Crystal record: Li2SiSe3 (Cc)

This crystal was derived from Cu2SiS3 (Cc) by replacing Cu by Li, then replacing S by Se.

How was it computed?
r2SCAN: meta-GGA DFT (our DFT code), gave the structure
HSE06: hybrid DFT (our DFT code), at the r2SCAN geometry
PBEsol: plane-wave DFT (our DFT code), relaxed for itself

Computing times, on virtual CPUs of a shared AMD EPYC server
Method | k-points | One run
r2SCAN (our DFT code) | 5×5×4 | 2.4 min on 1 CPU
PBEsol (our DFT code) | 5×5×4 | 94 s on 1 CPU
r2SCAN+D3(BJ)-ATM (our DFT code) | 5×5×4 | 83 s on 1 CPU
TASK (VASP) | 5×5×4 | not given
HSE06 (our DFT code) | 3×3×3 | 58 s on 2 CPUs
DD-r2SCANH+SOC (our DFT code) | 3×3×3 | 5.3 min on 6 CPUs
One run is the wall time to compute the 12-atom cell from scratch, at fixed geometry with those k-points, plus any analysis of its bands, orbitals and charges, which differs between methods. One run of DD-r2SCANH+SOC (our DFT code) leaves out the run for its permittivity.

What does the calculation predict?
Property | Method and value
Band gap (eV) | r2SCAN gives 3.06, HSE06 gives 3.55, PBEsol gives 2.56
Formation energy (eV/atom) | r2SCAN gives −1.010, PBEsol gives −0.859
Volume per atom (Å³) | r2SCAN gives 22.92, PBEsol gives 22.44
Mean static permittivity | r2SCAN gives 7.2, PBEsol gives 7.8
Bulk modulus (GPa) | PBEsol gives 31
Mean electronic permittivity | r2SCAN gives 4.69, PBEsol gives 5.31

In r2SCAN the valence edge is mainly Se p.

What is known of its stability?
At 0 K, r2SCAN finds no imaginary vibration at the zone centre.

Where are the atoms?
The crystal is monoclinic (Cc). Its primitive cell in extended XYZ format, in Å:
12
Lattice="3.4106 -6.2692 0.1634 3.4106 6.2692 0.1634 -1.838 0 6.3443" pbc="T T T"
Si 3.56 -1.02 0.332
Si 2.641 1.02 3.504
Se 5.697 -1.021 0.921
Se 4.778 1.021 4.093
Se 1.501 2.852 4.053
Se 2.42 -2.852 0.881
Se 2.406 0.865 1.154
Se 1.487 -0.865 4.326
Li 1.515 -5.094 6.461
Li 2.434 5.094 3.289
Li 2.557 -3.106 3.358
Li 3.476 3.106 0.186

Li has 4 Se at 2.49 to 2.76 Å; Si has 4 Se at 2.22 to 2.37 Å.